Relaxed structures: LaIn2N3

In LaIn2N3, every In atom was replaced by Al or Ga. Each began in the structure of LaIn2N3, and the atoms and the lattice relaxed within its symmetry.

LaGa2N3 (P-3m1), held on the lattice of LaIn2N3, relaxed in PBEsol:
{"group": "P-3m1", "cell": {"a": 3.478, "c": 8.162}, "sites": [["Ga", "2d", "1/3", "2/3", 0.6558], ["La", "1a", 0, 0, 0], ["N", "1b", 0, 0, 0.5], ["N", "2d", "1/3", "2/3", 0.1936]]}
